Relaxed structures: NbRu5

Films of NbRu5 with (100) faces were cut to different thicknesses. Each has the bulk's composition, and bare surfaces. The in-plane lattice was held at the bulk's, and all atoms relaxed.

NbRu5 (Cmmm), relaxed in PBEsol (Quantum ESPRESSO):
{"group": "Cmmm", "cell": {"a": 3.81, "b": 11.657, "c": 3.791}, "sites": [["Nb", "2a", 0, 0, 0], ["Ru", "2c", 0, 0.5, 0.5], ["Ru", "4i", 0, 0.3261, 0], ["Ru", "4j", 0, 0.1726, 0.5]]}

The (100) surface of NbRu5 (Cmmm), 3.8 Å film, relaxed in r2SCAN (VASP):
12
Lattice="11.7513 0 0 0 3.811 0 0 0 14.9052" pbc="T T F"
Nb 5.876 0 6.202
Ru 3.723 1.905 6.458
Ru 8.028 1.905 6.458
Ru 1.83 0 6.914
Ru 9.922 0 6.914
Ru 0 1.905 7.047
Ru 5.876 1.905 7.858
Ru 4.046 0 7.992
Ru 7.705 0 7.992
Ru 2.152 1.905 8.447
Ru 9.599 1.905 8.447
Nb 0 0 8.703

The (100) surface of NbRu5 (Cmmm), 3.8 Å film, relaxed in PBEsol (Quantum ESPRESSO):
12
Lattice="11.656 0 0 0 3.7907 0 0 0 14.9052" pbc="T T F"
Nb 5.828 0 6.192
Ru 3.682 1.895 6.461
Ru 7.974 1.895 6.461
Ru 1.812 0 6.917
Ru 9.844 0 6.917
Ru 0 1.895 7.062
Ru 5.828 1.895 7.844
Ru 4.016 0 7.988
Ru 7.64 0 7.988
Ru 2.146 1.895 8.445
Ru 9.51 1.895 8.445
Nb 0 0 8.713

The (100) surface of NbRu5 (Cmmm), 5.7 Å film, relaxed in r2SCAN (VASP):
18
Lattice="11.7513 0 0 0 3.811 0 0 0 16.8105" pbc="T T F"
Nb 5.876 0 6.529
Ru 1.956 0 6.576
Ru 9.796 0 6.576
Ru 0 1.905 6.569
Ru 3.909 1.905 6.57
Ru 7.842 1.905 6.57
Nb 0 0 8.405
Ru 3.827 0 8.405
Ru 7.924 0 8.405
Ru 2.05 1.905 8.405
Ru 5.876 1.905 8.405
Ru 9.701 1.905 8.405
Ru 1.956 0 10.235
Ru 9.796 0 10.235
Ru 0 1.905 10.242
Ru 3.909 1.905 10.241
Ru 7.842 1.905 10.241
Nb 5.876 0 10.281

The (100) surface of NbRu5 (Cmmm), 5.7 Å film, relaxed in PBEsol (Quantum ESPRESSO):
18
Lattice="11.656 0 0 0 3.7907 0 0 0 16.8105" pbc="T T F"
Nb 5.828 0 6.517
Ru 1.945 0 6.586
Ru 9.711 0 6.586
Ru 0 1.895 6.571
Ru 3.873 1.895 6.592
Ru 7.783 1.895 6.592
Nb 0 0 8.405
Ru 3.81 0 8.405
Ru 7.846 0 8.405
Ru 2.011 1.895 8.405
Ru 5.828 1.895 8.405
Ru 9.645 1.895 8.405
Ru 1.945 0 10.224
Ru 9.711 0 10.224
Ru 0 1.895 10.24
Ru 3.873 1.895 10.219
Ru 7.783 1.895 10.219
Nb 5.828 0 10.293

The (100) surface of NbRu5 (Cmmm), 7.6 Å film, relaxed in r2SCAN (VASP):
24
Lattice="11.7513 0 0 0 3.811 0 0 0 18.7157" pbc="T T F"
Ru 3.763 1.905 6.524
Ru 7.989 1.905 6.524
Ru 1.865 0 6.638
Nb 5.876 0 6.591
Ru 9.886 0 6.638
Ru 0 1.905 6.575
Ru 3.848 0 8.223
Ru 7.903 0 8.223
Ru 5.876 1.905 8.296
Ru 2 1.905 8.438
Ru 9.752 1.905 8.438
Nb 0 0 8.467
Nb 5.876 0 10.249
Ru 3.876 1.905 10.278
Ru 7.875 1.905 10.278
Ru 0 1.905 10.42
Ru 2.028 0 10.493
Ru 9.723 0 10.493
Nb 0 0 12.125
Ru 4.01 0 12.078
Ru 7.741 0 12.078
Ru 5.876 1.905 12.14
Ru 2.113 1.905 12.192
Ru 9.638 1.905 12.192

The (100) surface of NbRu5 (Cmmm), 7.6 Å film, relaxed in PBEsol (Quantum ESPRESSO):
24
Lattice="11.656 0 0 0 3.7907 0 0 0 18.7157" pbc="T T F"
Nb 5.828 0 6.594
Ru 0 1.895 6.589
Ru 3.738 1.895 6.556
Ru 7.918 1.895 6.556
Ru 1.861 0 6.652
Ru 9.795 0 6.652
Ru 3.814 0 8.259
Ru 7.842 0 8.259
Ru 5.828 1.895 8.299
Ru 1.976 1.895 8.442
Ru 9.68 1.895 8.442
Nb 0 0 8.473
Nb 5.828 0 10.243
Ru 3.852 1.895 10.274
Ru 7.804 1.895 10.274
Ru 0 1.895 10.416
Ru 2.014 0 10.457
Ru 9.642 0 10.457
Nb 0 0 12.122
Ru 3.967 0 12.064
Ru 7.689 0 12.064
Ru 5.828 1.895 12.127
Ru 2.09 1.895 12.159
Ru 9.566 1.895 12.159
